Relaxed structures: HfNbO4

A uniaxial stress strained HfNbO4 along [100]. Positive strain is tensile. The atoms and the rest of the lattice relaxed, so that the only stress is the imposed one.

HfNbO4 (P-4m2), -1.5% uniaxial strain along [100], relaxed in PBEsol (VASP):
{"group": "Pmm2", "cell": {"a": 3.49, "b": 3.57, "c": 5.048}, "sites": [["Hf", "1d", 0.5, 0.5, 0.498], ["Nb", "1a", 0, 0, 0.001], ["O", "1b", 0, 0.5, 0.1996], ["O", "1b", 0, 0.5, 0.71], ["O", "1c", 0.5, 0, 0.2931], ["O", "1c", 0.5, 0, 0.7984]]}

HfNbO4 (P-4m2), -3% uniaxial strain along [100], relaxed in PBEsol (VASP):
{"group": "Pmm2", "cell": {"a": 3.437, "b": 3.599, "c": 5.059}, "sites": [["Hf", "1d", 0.5, 0.5, 0.4962], ["Nb", "1a", 0, 0, 0.0023], ["O", "1b", 0, 0.5, 0.1992], ["O", "1b", 0, 0.5, 0.7124], ["O", "1c", 0.5, 0, 0.294], ["O", "1c", 0.5, 0, 0.7959]]}

HfNbO4 (P-4m2), -4.5% uniaxial strain along [100], relaxed in PBEsol (VASP):
{"group": "Pmm2", "cell": {"a": 3.384, "b": 3.628, "c": 5.071}, "sites": [["Hf", "1d", 0.5, 0.5, 0.4952], ["Nb", "1a", 0, 0, 0.0041], ["O", "1b", 0, 0.5, 0.1999], ["O", "1b", 0, 0.5, 0.7162], ["O", "1c", 0.5, 0, 0.2939], ["O", "1c", 0.5, 0, 0.7907]]}

HfNbO4 (P-4m2), -4.5% uniaxial strain along [100], other dimensions held, relaxed in PBEsol (VASP):
{"group": "Pmm2", "cell": {"a": 3.384, "b": 3.543, "c": 5.035}, "sites": [["Hf", "1d", 0.5, 0.5, 0.4981], ["Nb", "1a", 0, 0, 0.0025], ["O", "1b", 0, 0.5, 0.208], ["O", "1b", 0, 0.5, 0.7231], ["O", "1c", 0.5, 0, 0.2854], ["O", "1c", 0.5, 0, 0.7828]]}
